Relaxed structures: AlInB8P6Sb4

A uniaxial stress strained AlInB8P6Sb4 along [010]. Positive strain is tensile. Indices refer to the conventional cell of the ordered crystal (Pm). On the hexagonal axes of the simpler crystal in which Al and In aren't told apart, [010] is of the type <11-20>. The atoms and the rest of the lattice relaxed, so that the only stress is the imposed one.

AlInB8P6Sb4 (Pm), relaxed in HSE06 (VASP):
{"group": "Pm", "cell": {"a": 6.153, "b": 3.553, "c": 14.95, "beta": 97.87}, "sites": [["Al", "1a", 0.7912, 0, 0.3757], ["B", "1a", 0, 0, 0.0021], ["B", "1a", 0.2037, 0, 0.6233], ["B", "1a", 0.3913, 0, 0.1735], ["B", "1a", 0.6101, 0, 0.828], ["B", "1b", 0.1096, 0.5, 0.8301], ["B", "1b", 0.5008, 0.5, 0.0007], ["B", "1b", 0.7114, 0.5, 0.621], ["B", "1b", 0.8908, 0.5, 0.1753], ["In", "1b", 0.2962, 0.5, 0.3871], ["P", "1a", 0.0439, 0, 0.1343], ["P", "1a", 0.446, 0, 0.3052], ["P", "1a", 0.6534, 0, 0.959], ["P", "1b", 0.153, 0.5, 0.9606], ["P", "1b", 0.5442, 0.5, 0.1325], ["P", "1b", 0.9257, 0.5, 0.3085], ["Sb", "1a", 0.2567, 0, 0.7752], ["Sb", "1a", 0.8541, 0, 0.5623], ["Sb", "1b", 0.3579, 0.5, 0.5724], ["Sb", "1b", 0.7598, 0.5, 0.7732]]}

AlInB8P6Sb4 (Pm), relaxed in PBEsol (GPAW):
{"group": "Pm", "cell": {"a": 6.126, "b": 3.546, "c": 14.937, "beta": 97.64}, "sites": [["Al", "1a", 0.7903, 0, 0.3772], ["B", "1a", 0.2054, 0, 0.6234], ["B", "1a", 0.3892, 0, 0.1729], ["B", "1a", 0.6109, 0, 0.8279], ["B", "1a", 0.9995, 0, 0.0018], ["B", "1b", 0.1105, 0.5, 0.8302], ["B", "1b", 0.5005, 0.5, 0.0005], ["B", "1b", 0.7133, 0.5, 0.6215], ["B", "1b", 0.8896, 0.5, 0.175], ["In", "1b", 0.2956, 0.5, 0.3877], ["P", "1a", 0.0427, 0, 0.1341], ["P", "1a", 0.4446, 0, 0.3043], ["P", "1a", 0.6534, 0, 0.959], ["P", "1b", 0.153, 0.5, 0.9607], ["P", "1b", 0.5429, 0.5, 0.1325], ["P", "1b", 0.9244, 0.5, 0.3083], ["Sb", "1a", 0.2577, 0, 0.7749], ["Sb", "1a", 0.8558, 0, 0.5625], ["Sb", "1b", 0.3598, 0.5, 0.5724], ["Sb", "1b", 0.7608, 0.5, 0.7731]]}

AlInB8P6Sb4 (Pm), relaxed in r2SCAN (VASP):
{"group": "Pm", "cell": {"a": 6.178, "b": 3.572, "c": 14.994, "beta": 97.8}, "sites": [["Al", "1a", 0.7906, 0, 0.3752], ["B", "1a", 0.2039, 0, 0.623], ["B", "1a", 0.391, 0, 0.1739], ["B", "1a", 0.6105, 0, 0.8282], ["B", "1a", 0, 0, 0.0025], ["B", "1b", 0.11, 0.5, 0.8305], ["B", "1b", 0.5008, 0.5, 0.0011], ["B", "1b", 0.7119, 0.5, 0.6208], ["B", "1b", 0.8905, 0.5, 0.1758], ["In", "1b", 0.296, 0.5, 0.3867], ["P", "1a", 0.0436, 0, 0.1343], ["P", "1a", 0.4459, 0, 0.3052], ["P", "1a", 0.6534, 0, 0.9589], ["P", "1b", 0.153, 0.5, 0.9606], ["P", "1b", 0.5439, 0.5, 0.1325], ["P", "1b", 0.9253, 0.5, 0.3089], ["Sb", "1a", 0.2569, 0, 0.7751], ["Sb", "1a", 0.8542, 0, 0.5615], ["Sb", "1b", 0.3583, 0.5, 0.572], ["Sb", "1b", 0.7602, 0.5, 0.7732]]}

AlInB8P6Sb4 (Pm), -2% uniaxial strain along [010], relaxed in HSE06 (VASP):
{"group": "Pm", "cell": {"a": 6.179, "b": 3.483, "c": 14.995, "beta": 98.1}, "sites": [["Al", "1a", 0.7907, 0, 0.3759], ["B", "1a", 0.0002, 0, 0.0021], ["B", "1a", 0.2022, 0, 0.6237], ["B", "1a", 0.3921, 0, 0.1733], ["B", "1a", 0.6083, 0, 0.8284], ["B", "1b", 0.1079, 0.5, 0.8306], ["B", "1b", 0.501, 0.5, 0.0007], ["B", "1b", 0.7102, 0.5, 0.6215], ["B", "1b", 0.8919, 0.5, 0.175], ["In", "1b", 0.2957, 0.5, 0.3876], ["P", "1a", 0.0441, 0, 0.1341], ["P", "1a", 0.448, 0, 0.3046], ["P", "1a", 0.6528, 0, 0.959], ["P", "1b", 0.1524, 0.5, 0.9606], ["P", "1b", 0.5443, 0.5, 0.1323], ["P", "1b", 0.9283, 0.5, 0.3079], ["Sb", "1a", 0.2569, 0, 0.775], ["Sb", "1a", 0.8545, 0, 0.5621], ["Sb", "1b", 0.3586, 0.5, 0.5723], ["Sb", "1b", 0.76, 0.5, 0.7732]]}

AlInB8P6Sb4 (Pm), -2% uniaxial strain along [010], relaxed in PBEsol (GPAW):
{"group": "Pm", "cell": {"a": 6.142, "b": 3.475, "c": 15.012, "beta": 98.03}, "sites": [["Al", "1a", 0.7923, 0, 0.3785], ["B", "1a", 0.2023, 0, 0.6241], ["B", "1a", 0.3899, 0, 0.1722], ["B", "1a", 0.6081, 0, 0.8287], ["B", "1a", 0.9992, 0, 0.0016], ["B", "1b", 0.1078, 0.5, 0.8308], ["B", "1b", 0.5005, 0.5, 0.0004], ["B", "1b", 0.7109, 0.5, 0.6224], ["B", "1b", 0.8913, 0.5, 0.1747], ["In", "1b", 0.2979, 0.5, 0.3886], ["P", "1a", 0.0432, 0, 0.1335], ["P", "1a", 0.4498, 0, 0.3029], ["P", "1a", 0.6528, 0, 0.9589], ["P", "1b", 0.1522, 0.5, 0.9606], ["P", "1b", 0.5435, 0.5, 0.1319], ["P", "1b", 0.9286, 0.5, 0.3074], ["Sb", "1a", 0.2567, 0, 0.7746], ["Sb", "1a", 0.8545, 0, 0.5624], ["Sb", "1b", 0.3589, 0.5, 0.5727], ["Sb", "1b", 0.7595, 0.5, 0.7732]]}

AlInB8P6Sb4 (Pm), -2% uniaxial strain along [010], relaxed in r2SCAN (VASP):
{"group": "Pm", "cell": {"a": 6.203, "b": 3.501, "c": 15.035, "beta": 98.0}, "sites": [["Al", "1a", 0.7899, 0, 0.3753], ["B", "1a", 0.0003, 0, 0.0024], ["B", "1a", 0.2025, 0, 0.6234], ["B", "1a", 0.3921, 0, 0.1736], ["B", "1a", 0.6086, 0, 0.8286], ["B", "1b", 0.1081, 0.5, 0.831], ["B", "1b", 0.5011, 0.5, 0.0011], ["B", "1b", 0.7108, 0.5, 0.6213], ["B", "1b", 0.8918, 0.5, 0.1755], ["In", "1b", 0.2955, 0.5, 0.3873], ["P", "1a", 0.0437, 0, 0.1341], ["P", "1a", 0.4478, 0, 0.3046], ["P", "1a", 0.6525, 0, 0.959], ["P", "1b", 0.1522, 0.5, 0.9606], ["P", "1b", 0.544, 0.5, 0.1323], ["P", "1b", 0.9279, 0.5, 0.3083], ["Sb", "1a", 0.257, 0, 0.775], ["Sb", "1a", 0.8548, 0, 0.5614], ["Sb", "1b", 0.3591, 0.5, 0.572], ["Sb", "1b", 0.7603, 0.5, 0.7732]]}

AlInB8P6Sb4 (Pm), -1% uniaxial strain along [010], relaxed in HSE06 (VASP):
{"group": "Pm", "cell": {"a": 6.166, "b": 3.518, "c": 14.974, "beta": 97.98}, "sites": [["Al", "1a", 0.791, 0, 0.3758], ["B", "1a", 0.0002, 0, 0.0021], ["B", "1a", 0.2029, 0, 0.6235], ["B", "1a", 0.3917, 0, 0.1734], ["B", "1a", 0.6092, 0, 0.8282], ["B", "1b", 0.1087, 0.5, 0.8304], ["B", "1b", 0.5009, 0.5, 0.0007], ["B", "1b", 0.7108, 0.5, 0.6213], ["B", "1b", 0.8914, 0.5, 0.1752], ["In", "1b", 0.296, 0.5, 0.3874], ["P", "1a", 0.0441, 0, 0.1342], ["P", "1a", 0.447, 0, 0.3049], ["P", "1a", 0.6531, 0, 0.959], ["P", "1b", 0.1527, 0.5, 0.9606], ["P", "1b", 0.5443, 0.5, 0.1324], ["P", "1b", 0.9271, 0.5, 0.3082], ["Sb", "1a", 0.2567, 0, 0.7751], ["Sb", "1a", 0.8542, 0, 0.5622], ["Sb", "1b", 0.3582, 0.5, 0.5723], ["Sb", "1b", 0.7598, 0.5, 0.7732]]}

AlInB8P6Sb4 (Pm), -1% uniaxial strain along [010], relaxed in PBEsol (GPAW):
{"group": "Pm", "cell": {"a": 6.137, "b": 3.51, "c": 14.967, "beta": 97.79}, "sites": [["Al", "1a", 0.7905, 0, 0.3775], ["B", "1a", 0.2043, 0, 0.6237], ["B", "1a", 0.3895, 0, 0.1727], ["B", "1a", 0.6099, 0, 0.8282], ["B", "1a", 0.9994, 0, 0.0017], ["B", "1b", 0.1095, 0.5, 0.8304], ["B", "1b", 0.5006, 0.5, 0.0005], ["B", "1b", 0.7125, 0.5, 0.6218], ["B", "1b", 0.8902, 0.5, 0.1749], ["In", "1b", 0.2959, 0.5, 0.3881], ["P", "1a", 0.0428, 0, 0.1339], ["P", "1a", 0.4463, 0, 0.3038], ["P", "1a", 0.6531, 0, 0.959], ["P", "1b", 0.1527, 0.5, 0.9607], ["P", "1b", 0.5431, 0.5, 0.1323], ["P", "1b", 0.926, 0.5, 0.3079], ["Sb", "1a", 0.2575, 0, 0.7748], ["Sb", "1a", 0.8558, 0, 0.5624], ["Sb", "1b", 0.3599, 0.5, 0.5724], ["Sb", "1b", 0.7606, 0.5, 0.7731]]}

AlInB8P6Sb4 (Pm), -1% uniaxial strain along [010], relaxed in r2SCAN (VASP):
{"group": "Pm", "cell": {"a": 6.191, "b": 3.537, "c": 15.014, "beta": 97.9}, "sites": [["Al", "1a", 0.7903, 0, 0.3752], ["B", "1a", 0.0001, 0, 0.0024], ["B", "1a", 0.2032, 0, 0.6232], ["B", "1a", 0.3915, 0, 0.1738], ["B", "1a", 0.6095, 0, 0.8284], ["B", "1b", 0.109, 0.5, 0.8307], ["B", "1b", 0.501, 0.5, 0.0011], ["B", "1b", 0.7113, 0.5, 0.621], ["B", "1b", 0.8911, 0.5, 0.1757], ["In", "1b", 0.2958, 0.5, 0.387], ["P", "1a", 0.0437, 0, 0.1342], ["P", "1a", 0.4468, 0, 0.3049], ["P", "1a", 0.653, 0, 0.9589], ["P", "1b", 0.1526, 0.5, 0.9606], ["P", "1b", 0.5439, 0.5, 0.1324], ["P", "1b", 0.9267, 0.5, 0.3086], ["Sb", "1a", 0.2569, 0, 0.7751], ["Sb", "1a", 0.8545, 0, 0.5615], ["Sb", "1b", 0.3587, 0.5, 0.572], ["Sb", "1b", 0.7602, 0.5, 0.7732]]}

AlInB8P6Sb4 (Pm), +1% uniaxial strain along [010], relaxed in HSE06 (VASP):
{"group": "Pm", "cell": {"a": 6.141, "b": 3.589, "c": 14.93, "beta": 97.75}, "sites": [["Al", "1a", 0.7915, 0, 0.3756], ["B", "1a", 0.2043, 0, 0.623], ["B", "1a", 0.3908, 0, 0.1737], ["B", "1a", 0.611, 0, 0.8277], ["B", "1a", 0.9999, 0, 0.0021], ["B", "1b", 0.1105, 0.5, 0.8299], ["B", "1b", 0.5007, 0.5, 0.0007], ["B", "1b", 0.712, 0.5, 0.6207], ["B", "1b", 0.8902, 0.5, 0.1755], ["In", "1b", 0.2965, 0.5, 0.3868], ["P", "1a", 0.0438, 0, 0.1345], ["P", "1a", 0.445, 0, 0.3055], ["P", "1a", 0.6538, 0, 0.959], ["P", "1b", 0.1534, 0.5, 0.9606], ["P", "1b", 0.5442, 0.5, 0.1327], ["P", "1b", 0.9245, 0.5, 0.3088], ["Sb", "1a", 0.2567, 0, 0.7752], ["Sb", "1a", 0.8538, 0, 0.5623], ["Sb", "1b", 0.3575, 0.5, 0.5724], ["Sb", "1b", 0.7598, 0.5, 0.7732]]}

AlInB8P6Sb4 (Pm), +1% uniaxial strain along [010], relaxed in PBEsol (GPAW):
{"group": "Pm", "cell": {"a": 6.113, "b": 3.581, "c": 14.914, "beta": 97.53}, "sites": [["Al", "1a", 0.7909, 0, 0.3771], ["B", "1a", 0.2059, 0, 0.6232], ["B", "1a", 0.389, 0, 0.1731], ["B", "1a", 0.6117, 0, 0.8277], ["B", "1a", 0.9994, 0, 0.0018], ["B", "1b", 0.1113, 0.5, 0.83], ["B", "1b", 0.5005, 0.5, 0.0005], ["B", "1b", 0.7137, 0.5, 0.6212], ["B", "1b", 0.8893, 0.5, 0.1752], ["In", "1b", 0.296, 0.5, 0.3874], ["P", "1a", 0.0427, 0, 0.1342], ["P", "1a", 0.4439, 0, 0.3046], ["P", "1a", 0.6537, 0, 0.9591], ["P", "1b", 0.1532, 0.5, 0.9608], ["P", "1b", 0.5428, 0.5, 0.1326], ["P", "1b", 0.9232, 0.5, 0.3085], ["Sb", "1a", 0.2575, 0, 0.775], ["Sb", "1a", 0.8554, 0, 0.5626], ["Sb", "1b", 0.3593, 0.5, 0.5724], ["Sb", "1b", 0.7606, 0.5, 0.7732]]}

AlInB8P6Sb4 (Pm), +1% uniaxial strain along [010], relaxed in r2SCAN (VASP):
{"group": "Pm", "cell": {"a": 6.166, "b": 3.608, "c": 14.972, "beta": 97.7}, "sites": [["Al", "1a", 0.7909, 0, 0.3751], ["B", "1a", 0.2045, 0, 0.6227], ["B", "1a", 0.3904, 0, 0.1741], ["B", "1a", 0.6114, 0, 0.8279], ["B", "1a", 0.9998, 0, 0.0025], ["B", "1b", 0.1109, 0.5, 0.8303], ["B", "1b", 0.5006, 0.5, 0.0011], ["B", "1b", 0.7124, 0.5, 0.6205], ["B", "1b", 0.8898, 0.5, 0.176], ["In", "1b", 0.2963, 0.5, 0.3864], ["P", "1a", 0.0436, 0, 0.1345], ["P", "1a", 0.4449, 0, 0.3055], ["P", "1a", 0.6539, 0, 0.9589], ["P", "1b", 0.1535, 0.5, 0.9606], ["P", "1b", 0.5438, 0.5, 0.1326], ["P", "1b", 0.9241, 0.5, 0.3092], ["Sb", "1a", 0.2569, 0, 0.7752], ["Sb", "1a", 0.854, 0, 0.5616], ["Sb", "1b", 0.358, 0.5, 0.572], ["Sb", "1b", 0.7602, 0.5, 0.7732]]}

AlInB8P6Sb4 (Pm), +2% uniaxial strain along [010], relaxed in HSE06 (VASP):
{"group": "Pm", "cell": {"a": 6.129, "b": 3.625, "c": 14.907, "beta": 97.63}, "sites": [["Al", "1a", 0.7918, 0, 0.3756], ["B", "1a", 0.205, 0, 0.6228], ["B", "1a", 0.3903, 0, 0.1738], ["B", "1a", 0.6119, 0, 0.8275], ["B", "1a", 0.9998, 0, 0.0021], ["B", "1b", 0.1114, 0.5, 0.8297], ["B", "1b", 0.5006, 0.5, 0.0007], ["B", "1b", 0.7126, 0.5, 0.6205], ["B", "1b", 0.8896, 0.5, 0.1757], ["In", "1b", 0.2968, 0.5, 0.3865], ["P", "1a", 0.0437, 0, 0.1346], ["P", "1a", 0.444, 0, 0.3058], ["P", "1a", 0.6542, 0, 0.959], ["P", "1b", 0.1537, 0.5, 0.9606], ["P", "1b", 0.5441, 0.5, 0.1328], ["P", "1b", 0.9233, 0.5, 0.3092], ["Sb", "1a", 0.2566, 0, 0.7753], ["Sb", "1a", 0.8536, 0, 0.5624], ["Sb", "1b", 0.3572, 0.5, 0.5724], ["Sb", "1b", 0.7598, 0.5, 0.7733]]}

AlInB8P6Sb4 (Pm), +2% uniaxial strain along [010], relaxed in PBEsol (GPAW):
{"group": "Pm", "cell": {"a": 6.099, "b": 3.617, "c": 14.889, "beta": 97.41}, "sites": [["Al", "1a", 0.7916, 0, 0.377], ["B", "1a", 0.2065, 0, 0.623], ["B", "1a", 0.3888, 0, 0.1732], ["B", "1a", 0.6125, 0, 0.8275], ["B", "1a", 0.9993, 0, 0.0018], ["B", "1b", 0.1121, 0.5, 0.8297], ["B", "1b", 0.5004, 0.5, 0.0005], ["B", "1b", 0.7141, 0.5, 0.621], ["B", "1b", 0.8889, 0.5, 0.1752], ["In", "1b", 0.2964, 0.5, 0.3871], ["P", "1a", 0.0427, 0, 0.1343], ["P", "1a", 0.443, 0, 0.3049], ["P", "1a", 0.6539, 0, 0.9591], ["P", "1b", 0.1534, 0.5, 0.9608], ["P", "1b", 0.5427, 0.5, 0.1327], ["P", "1b", 0.9219, 0.5, 0.3088], ["Sb", "1a", 0.2573, 0, 0.7751], ["Sb", "1a", 0.8551, 0, 0.5627], ["Sb", "1b", 0.3588, 0.5, 0.5724], ["Sb", "1b", 0.7603, 0.5, 0.7732]]}

AlInB8P6Sb4 (Pm), +2% uniaxial strain along [010], relaxed in r2SCAN (VASP):
{"group": "Pm", "cell": {"a": 6.153, "b": 3.644, "c": 14.951, "beta": 97.59}, "sites": [["Al", "1a", 0.7912, 0, 0.375], ["B", "1a", 0.2053, 0, 0.6225], ["B", "1a", 0.3897, 0, 0.1742], ["B", "1a", 0.6124, 0, 0.8277], ["B", "1a", 0.9996, 0, 0.0025], ["B", "1b", 0.1119, 0.5, 0.83], ["B", "1b", 0.5004, 0.5, 0.0011], ["B", "1b", 0.713, 0.5, 0.6202], ["B", "1b", 0.889, 0.5, 0.1762], ["In", "1b", 0.2965, 0.5, 0.3861], ["P", "1a", 0.0436, 0, 0.1346], ["P", "1a", 0.4439, 0, 0.3058], ["P", "1a", 0.6544, 0, 0.9589], ["P", "1b", 0.1539, 0.5, 0.9606], ["P", "1b", 0.5438, 0.5, 0.1327], ["P", "1b", 0.9228, 0.5, 0.3096], ["Sb", "1a", 0.257, 0, 0.7752], ["Sb", "1a", 0.8538, 0, 0.5617], ["Sb", "1b", 0.3577, 0.5, 0.572], ["Sb", "1b", 0.7603, 0.5, 0.7733]]}

AlInB8P6Sb4 (Pm), +2% uniaxial strain along [010], other dimensions held, relaxed in HSE06 (VASP):
{"group": "Pm", "cell": {"a": 6.153, "b": 3.625, "c": 14.951, "beta": 97.87}, "sites": [["Al", "1a", 0.7924, 0, 0.3754], ["B", "1a", 0.2042, 0, 0.6228], ["B", "1a", 0.3911, 0, 0.1739], ["B", "1a", 0.6113, 0, 0.8275], ["B", "1a", 0.9999, 0, 0.0021], ["B", "1b", 0.1108, 0.5, 0.8297], ["B", "1b", 0.5007, 0.5, 0.0008], ["B", "1b", 0.7116, 0.5, 0.6205], ["B", "1b", 0.8903, 0.5, 0.1757], ["In", "1b", 0.2974, 0.5, 0.3864], ["P", "1a", 0.0443, 0, 0.1345], ["P", "1a", 0.4448, 0, 0.3058], ["P", "1a", 0.6541, 0, 0.959], ["P", "1b", 0.1537, 0.5, 0.9605], ["P", "1b", 0.5446, 0.5, 0.1327], ["P", "1b", 0.9242, 0.5, 0.3091], ["Sb", "1a", 0.2562, 0, 0.7753], ["Sb", "1a", 0.8528, 0, 0.5625], ["Sb", "1b", 0.3564, 0.5, 0.5724], ["Sb", "1b", 0.7592, 0.5, 0.7733]]}

AlInB8P6Sb4 (Pm), +2% uniaxial strain along [010], other dimensions held, relaxed in PBEsol (GPAW):
{"group": "Pm", "cell": {"a": 6.126, "b": 3.617, "c": 14.938, "beta": 97.65}, "sites": [["Al", "1a", 0.7922, 0, 0.3767], ["B", "1a", 0.2055, 0, 0.623], ["B", "1a", 0.3896, 0, 0.1733], ["B", "1a", 0.6118, 0, 0.8275], ["B", "1a", 0.9995, 0, 0.0018], ["B", "1b", 0.1114, 0.5, 0.8297], ["B", "1b", 0.5005, 0.5, 0.0006], ["B", "1b", 0.7129, 0.5, 0.621], ["B", "1b", 0.8896, 0.5, 0.1753], ["In", "1b", 0.2971, 0.5, 0.3869], ["P", "1a", 0.0434, 0, 0.1343], ["P", "1a", 0.444, 0, 0.305], ["P", "1a", 0.6539, 0, 0.959], ["P", "1b", 0.1535, 0.5, 0.9607], ["P", "1b", 0.5434, 0.5, 0.1327], ["P", "1b", 0.9231, 0.5, 0.3087], ["Sb", "1a", 0.2568, 0, 0.7751], ["Sb", "1a", 0.8541, 0, 0.5629], ["Sb", "1b", 0.3578, 0.5, 0.5724], ["Sb", "1b", 0.7598, 0.5, 0.7733]]}

AlInB8P6Sb4 (Pm), +2% uniaxial strain along [010], other dimensions held, relaxed in r2SCAN (VASP):
{"group": "Pm", "cell": {"a": 6.178, "b": 3.644, "c": 14.994, "beta": 97.81}, "sites": [["Al", "1a", 0.7918, 0, 0.3748], ["B", "1a", 0.2045, 0, 0.6225], ["B", "1a", 0.3905, 0, 0.1743], ["B", "1a", 0.6117, 0, 0.8278], ["B", "1a", 0.9997, 0, 0.0026], ["B", "1b", 0.1112, 0.5, 0.83], ["B", "1b", 0.5005, 0.5, 0.0012], ["B", "1b", 0.7121, 0.5, 0.6203], ["B", "1b", 0.8896, 0.5, 0.1762], ["In", "1b", 0.2972, 0.5, 0.386], ["P", "1a", 0.0441, 0, 0.1345], ["P", "1a", 0.4447, 0, 0.3058], ["P", "1a", 0.6543, 0, 0.9589], ["P", "1b", 0.1538, 0.5, 0.9605], ["P", "1b", 0.5443, 0.5, 0.1327], ["P", "1b", 0.9238, 0.5, 0.3095], ["Sb", "1a", 0.2565, 0, 0.7752], ["Sb", "1a", 0.8531, 0, 0.5618], ["Sb", "1b", 0.3569, 0.5, 0.572], ["Sb", "1b", 0.7597, 0.5, 0.7733]]}
